Cubic Ru3Rh from first principles

Ru3Rh was built from Rh (Fm-3m) by replacing 75% of the Rh by Ru in an ordered pattern.

Method
PBEsol: plane-wave DFT (Quantum ESPRESSO), gave the structure
PET-OMat-S: machine-learned potential, relaxed for itself

Computing times, on virtual CPUs of a shared server
Method | k-points | One run
PBEsol (Quantum ESPRESSO) | 10×10×10 | 2.1 min on 1 CPU
PET-OMat-S | n/a | under 1 s on 1 CPU
One run is the wall time to compute the 4-atom cell from scratch, at fixed geometry with those k-points, plus any analysis of its bands, orbitals and charges, which differs between methods.

The plasma energy is the unscreened one, from the bands' slopes on the Fermi surface, which was sampled on a fine grid of its own, and not on the k-mesh. It is not the plasmon's energy, which is shifted by transitions between bands. Among metals that have been measured, Drude fits to optical data mostly come within 10% of such values for simple and noble metals. They are up to about 40% lower for transition metals and their compounds, and lower still for strongly correlated ones. The product ρλ of resistivity and mean free path follows from the Fermi surface alone, which was sampled on a fine grid of its own, and not on the k-mesh. It assumes one mean free path λ for all electrons, and gives neither ρ nor λ by itself. The smaller it is, the less resistivity a thin film's or wire's surfaces add. As a guide to real films it is rough: among metals that have been measured, fits to resistivity against thickness match it for some, and are larger for most, at times tenfold.

Structure
Cubic, Pm-3m (No. 221), with a = 3.768 Å
Ru 3d (0, 0, 1/2)
Rh 1b (1/2, 1/2, 1/2)

Properties
Property | PBEsol | PET-OMat-S
Formation energy (eV/atom) | 0.079 | 0.082
Volume per atom (Å³) | 13.38 | 13.84
Drude plasma energy (mean over directions), in eV | 9.22 | n/a
Resistivity times mean free path, ρλ (mean over directions), in 10⁻¹⁶ Ω m² | 4.39 | n/a

It has no band gap in PBEsol, and the states at the Fermi level are mainly Ru d.

Stability
At 0 K, PBEsol finds no imaginary vibration at the zone centre. In PBEsol it is unstable against its elements.